Relaxed structures: NbSi2C3

In NbSi2C3, one C atom in 12 (next to 1 Nb and 3 Si) was replaced by B, N or P. All runs used one cell of 24 atoms, in which the atoms and the lattice relaxed.

NbSi2C3 (P3m1), relaxed in r2SCAN (VASP):
{"group": "P3m1", "cell": {"a": 3.16, "c": 8.076}, "sites": [["C", "1a", 0, 0, 0.9758], ["C", "1b", "1/3", "2/3", 0.6677], ["C", "1c", "2/3", "1/3", 0.3596], ["Nb", "1a", 0, 0, 0.2452], ["Si", "1b", "1/3", "2/3", 0.9066], ["Si", "1c", "2/3", "1/3", 0.595]]}

B substituting for C (next to 1 Nb and 3 Si) in NbSi2C3 (P3m1), 1 in 12, relaxed in r2SCAN (VASP):
{"group": "P3m1", "cell": {"a": 6.371, "c": 8.056}, "sites": [["B", "1a", 0, 0, 0.0049], ["C", "1b", "1/3", "2/3", 0.6409], ["C", "1c", "2/3", "1/3", 0.3328], ["C", "3d", 0.1665, 0.3329, 0.3341], ["C", "3d", 0.3472, 0.1736, 0.6423], ["C", "3d", 0.5002, 0.0003, 0.027], ["Nb", "1a", 0, 0, 0.7373], ["Nb", "3d", 0.0057, 0.5028, 0.7596], ["Si", "1b", "1/3", "2/3", 0.4051], ["Si", "1c", "2/3", "1/3", 0.0952], ["Si", "3d", 0.1688, 0.3377, 0.0925], ["Si", "3d", 0.3347, 0.1673, 0.4058]]}

B substituting for C (next to 1 Nb and 3 Si) in NbSi2C3 (P3m1), 1 in 12, relaxed in PBEsol (Quantum ESPRESSO):
{"group": "P3m1", "cell": {"a": 6.345, "c": 8.043}, "sites": [["B", "1a", 0, 0, 0.0025], ["C", "1b", "1/3", "2/3", 0.6416], ["C", "1c", "2/3", "1/3", 0.3331], ["C", "3d", 0.1664, 0.3327, 0.3341], ["C", "3d", 0.3479, 0.174, 0.6428], ["C", "3d", 0.5004, 0.0007, 0.0268], ["Nb", "1a", 0, 0, 0.7351], ["Nb", "3d", 0.0053, 0.5026, 0.7611], ["Si", "1b", "1/3", "2/3", 0.405], ["Si", "1c", "2/3", "1/3", 0.0947], ["Si", "3d", 0.169, 0.338, 0.0924], ["Si", "3d", 0.3345, 0.1673, 0.4056]]}

N substituting for C (next to 1 Nb and 3 Si) in NbSi2C3 (P3m1), 1 in 12, relaxed in r2SCAN (VASP):
{"group": "P3m1", "cell": {"a": 6.276, "c": 8.12}, "sites": [["C", "1b", "1/3", "2/3", 0.6378], ["C", "1c", "2/3", "1/3", 0.3321], ["C", "3d", 0.1661, 0.3322, 0.3302], ["C", "3d", 0.3271, 0.1636, 0.6377], ["C", "3d", 0.5003, 0.0007, 0.0249], ["N", "1a", 0, 0, 0.0364], ["Nb", "1a", 0, 0, 0.7577], ["Nb", "3d", 0.5013, 0.0025, 0.7523], ["Si", "1b", "1/3", "2/3", 0.4046], ["Si", "1c", "2/3", "1/3", 0.0945], ["Si", "3d", 0.1683, 0.3366, 0.0956], ["Si", "3d", 0.3332, 0.1666, 0.4049]]}

N substituting for C (next to 1 Nb and 3 Si) in NbSi2C3 (P3m1), 1 in 12, relaxed in PBEsol (Quantum ESPRESSO):
{"group": "P3m1", "cell": {"a": 6.254, "c": 8.102}, "sites": [["C", "1b", "1/3", "2/3", 0.6398], ["C", "1c", "2/3", "1/3", 0.3318], ["C", "3d", 0.1662, 0.3324, 0.3303], ["C", "3d", 0.3262, 0.1631, 0.6382], ["C", "3d", 0.5002, 0.0005, 0.0235], ["N", "1a", 0, 0, 0.0355], ["Nb", "1a", 0, 0, 0.7596], ["Nb", "3d", 0.5018, 0.0037, 0.753], ["Si", "1b", "1/3", "2/3", 0.405], ["Si", "1c", "2/3", "1/3", 0.0938], ["Si", "3d", 0.1683, 0.3367, 0.0952], ["Si", "3d", 0.3332, 0.1666, 0.4047]]}

P substituting for C (next to 1 Nb and 3 Si) in NbSi2C3 (P3m1), 1 in 12, relaxed in r2SCAN (VASP):
{"group": "P3m1", "cell": {"a": 6.381, "c": 8.258}, "sites": [["C", "1b", "1/3", "2/3", 0.6473], ["C", "1c", "2/3", "1/3", 0.3276], ["C", "3d", 0.0003, 0.5002, 0.0282], ["C", "3d", 0.1681, 0.3362, 0.3376], ["C", "3d", 0.3525, 0.1762, 0.6331], ["Nb", "1a", 0, 0, 0.7066], ["Nb", "3d", 0.5005, 0.001, 0.7586], ["P", "1a", 0, 0, 0.0023], ["Si", "1b", "1/3", "2/3", 0.4168], ["Si", "1c", "2/3", "1/3", 0.0936], ["Si", "3d", 0.1817, 0.3634, 0.107], ["Si", "3d", 0.3389, 0.1695, 0.4041]]}

P substituting for C (next to 1 Nb and 3 Si) in NbSi2C3 (P3m1), 1 in 12, relaxed in PBEsol (Quantum ESPRESSO):
{"group": "P3m1", "cell": {"a": 6.354, "c": 8.239}, "sites": [["C", "1b", "1/3", "2/3", 0.6474], ["C", "1c", "2/3", "1/3", 0.3275], ["C", "3d", 0.168, 0.336, 0.3379], ["C", "3d", 0.3536, 0.1768, 0.6341], ["C", "3d", 0.5003, 0.0007, 0.0266], ["Nb", "1a", 0, 0, 0.7066], ["Nb", "3d", 0.0001, 0.5, 0.7597], ["P", "1a", 0, 0, 0.0003], ["Si", "1b", "1/3", "2/3", 0.4165], ["Si", "1c", "2/3", "1/3", 0.0932], ["Si", "3d", 0.1821, 0.3642, 0.107], ["Si", "3d", 0.3385, 0.1693, 0.4041]]}
